Relaxed structures: Al3In

Biaxial strain was applied to Al3In in the (111) plane. Positive strain is tensile. The atoms and the rest of the lattice relaxed, so that the only stress is the imposed one.

Al3In (Pm-3m), -1.5% biaxial strain in the (111) plane, relaxed in PBE (VASP):
{"group": "R-3m", "cell": {"a": 5.923, "c": 7.461}, "sites": [["Al", "9e", 0, 0.5, 0], ["In", "3a", 0, 0, 0]]}

Al3In (Pm-3m), -0.75% biaxial strain in the (111) plane, relaxed in PBE (VASP):
{"group": "R-3m", "cell": {"a": 5.968, "c": 7.422}, "sites": [["Al", "9e", 0, 0.5, 0], ["In", "3a", 0, 0, 0]]}

Al3In (Pm-3m), +0.75% biaxial strain in the (111) plane, relaxed in PBE (VASP):
{"group": "R-3m", "cell": {"a": 6.058, "c": 7.291}, "sites": [["Al", "9e", 0, 0.5, 0], ["In", "3a", 0, 0, 0]]}

Al3In (Pm-3m), +1.5% biaxial strain in the (111) plane, relaxed in PBE (VASP):
{"group": "R-3m", "cell": {"a": 6.104, "c": 7.223}, "sites": [["Al", "9e", 0, 0.5, 0], ["In", "3a", 0, 0, 0]]}

Al3In (Pm-3m), +1.5% biaxial strain in the (111) plane, other dimensions held, relaxed in PBE (VASP):
{"group": "R-3m", "cell": {"a": 6.104, "c": 7.365}, "sites": [["Al", "9e", 0, 0.5, 0], ["In", "3a", 0, 0, 0]]}
